Relaxed structures: Au2Al

In Au2Al, every Au atom was replaced by Tc or Re. Each began in the structure of Au2Al, and the atoms and the lattice relaxed within its symmetry.

Au2Al (I4/mmm), relaxed in AM05 (VASP):
{"group": "I4/mmm", "cell": {"a": 3.323, "c": 8.721}, "sites": [["Al", "2a", 0, 0, 0], ["Au", "4e", 0, 0, 0.3431]]}

Au2Al (I4/mmm), relaxed in MS2 (VASP):
{"group": "I4/mmm", "cell": {"a": 3.323, "c": 8.713}, "sites": [["Al", "2a", 0, 0, 0], ["Au", "4e", 0, 0, 0.3429]]}

Tc2Al (I4/mmm), relaxed in PBEsol (Quantum ESPRESSO):
{"group": "I4/mmm", "cell": {"a": 2.952, "c": 9.469}, "sites": [["Al", "2a", 0, 0, 0], ["Tc", "4e", 0, 0, 0.3304]]}

Tc2Al (I4/mmm), relaxed in MS2 (VASP):
{"group": "I4/mmm", "cell": {"a": 2.955, "c": 9.453}, "sites": [["Al", "2a", 0, 0, 0], ["Tc", "4e", 0, 0, 0.3294]]}

Re2Al (I4/mmm), relaxed in PBEsol (Quantum ESPRESSO):
{"group": "I4/mmm", "cell": {"a": 2.966, "c": 9.61}, "sites": [["Al", "2a", 0, 0, 0], ["Re", "4e", 0, 0, 0.3311]]}

Re2Al (I4/mmm), relaxed in AM05 (VASP):
{"group": "I4/mmm", "cell": {"a": 2.961, "c": 9.599}, "sites": [["Al", "2a", 0, 0, 0], ["Re", "4e", 0, 0, 0.3307]]}

Re2Al (I4/mmm), relaxed in MS2 (VASP):
{"group": "I4/mmm", "cell": {"a": 2.965, "c": 9.59}, "sites": [["Al", "2a", 0, 0, 0], ["Re", "4e", 0, 0, 0.3307]]}

Re2Al (I4/mmm), held on the lattice of Au2Al, relaxed in PBEsol (Quantum ESPRESSO):
{"group": "I4/mmm", "cell": {"a": 3.328, "c": 8.724}, "sites": [["Al", "2a", 0, 0, 0], ["Re", "4e", 0, 0, 0.3284]]}

Re2Al (I4/mmm), held on the lattice of Au2Al, relaxed in MS2 (VASP):
{"group": "I4/mmm", "cell": {"a": 3.323, "c": 8.715}, "sites": [["Al", "2a", 0, 0, 0], ["Re", "4e", 0, 0, 0.328]]}
